Relaxed structures: MgCdS2

Biaxial strain was applied to MgCdS2 in the (0001) plane. Positive strain is tensile. Indices refer to the conventional cell of the ordered crystal (R-3m). On the cubic axes of the simpler crystal in which Mg and Cd aren't told apart, (0001) is of the type {111}. The atoms and the rest of the lattice relaxed, so that the only stress is the imposed one.

MgCdS2 (R-3m), relaxed in PBE (VASP):
{"group": "R-3m", "cell": {"a": 3.797, "c": 18.608}, "sites": [["Cd", "3b", 0, 0, 0.5], ["Mg", "3a", 0, 0, 0], ["S", "6c", 0, 0, 0.2546]]}

MgCdS2 (R-3m), relaxed in LDA (SIESTA):
{"group": "R-3m", "cell": {"a": 3.733, "c": 18.226}, "sites": [["Cd", "3b", 0, 0, 0.5], ["Mg", "3a", 0, 0, 0], ["S", "6c", 0, 0, 0.2533]]}

MgCdS2 (R-3m), -1.5% biaxial strain in the (0001) plane, relaxed in PBE (VASP):
{"group": "R-3m", "cell": {"a": 3.74, "c": 18.812}, "sites": [["Cd", "3b", 0, 0, 0.5], ["Mg", "3a", 0, 0, 0], ["S", "6c", 0, 0, 0.2547]]}

MgCdS2 (R-3m), -1.5% biaxial strain in the (0001) plane, relaxed in LDA (SIESTA):
{"group": "R-3m", "cell": {"a": 3.677, "c": 18.447}, "sites": [["Cd", "3b", 0, 0, 0.5], ["Mg", "3a", 0, 0, 0], ["S", "6c", 0, 0, 0.2534]]}

MgCdS2 (R-3m), -0.75% biaxial strain in the (0001) plane, relaxed in PBE (VASP):
{"group": "R-3m", "cell": {"a": 3.769, "c": 18.71}, "sites": [["Cd", "3b", 0, 0, 0.5], ["Mg", "3a", 0, 0, 0], ["S", "6c", 0, 0, 0.2547]]}

MgCdS2 (R-3m), -0.75% biaxial strain in the (0001) plane, relaxed in LDA (SIESTA):
{"group": "R-3m", "cell": {"a": 3.705, "c": 18.337}, "sites": [["Cd", "3b", 0, 0, 0.5], ["Mg", "3a", 0, 0, 0], ["S", "6c", 0, 0, 0.2534]]}

MgCdS2 (R-3m), +0.75% biaxial strain in the (0001) plane, relaxed in PBE (VASP):
{"group": "R-3m", "cell": {"a": 3.826, "c": 18.508}, "sites": [["Cd", "3b", 0, 0, 0.5], ["Mg", "3a", 0, 0, 0], ["S", "6c", 0, 0, 0.2545]]}

MgCdS2 (R-3m), +0.75% biaxial strain in the (0001) plane, relaxed in LDA (SIESTA):
{"group": "R-3m", "cell": {"a": 3.761, "c": 18.117}, "sites": [["Cd", "3b", 0, 0, 0.5], ["Mg", "3a", 0, 0, 0], ["S", "6c", 0, 0, 0.2532]]}

MgCdS2 (R-3m), +1.5% biaxial strain in the (0001) plane, relaxed in PBE (VASP):
{"group": "R-3m", "cell": {"a": 3.854, "c": 18.409}, "sites": [["Cd", "3b", 0, 0, 0.5], ["Mg", "3a", 0, 0, 0], ["S", "6c", 0, 0, 0.2545]]}

MgCdS2 (R-3m), +1.5% biaxial strain in the (0001) plane, relaxed in LDA (SIESTA):
{"group": "R-3m", "cell": {"a": 3.789, "c": 18.007}, "sites": [["Cd", "3b", 0, 0, 0.5], ["Mg", "3a", 0, 0, 0], ["S", "6c", 0, 0, 0.2531]]}

MgCdS2 (R-3m), +1.5% biaxial strain in the (0001) plane, other dimensions held, relaxed in PBE (VASP):
{"group": "R-3m", "cell": {"a": 3.854, "c": 18.608}, "sites": [["Cd", "3b", 0, 0, 0.5], ["Mg", "3a", 0, 0, 0], ["S", "6c", 0, 0, 0.2544]]}

MgCdS2 (R-3m), +1.5% biaxial strain in the (0001) plane, other dimensions held, relaxed in LDA (SIESTA):
{"group": "R-3m", "cell": {"a": 3.789, "c": 18.226}, "sites": [["Cd", "3b", 0, 0, 0.5], ["Mg", "3a", 0, 0, 0], ["S", "6c", 0, 0, 0.253]]}
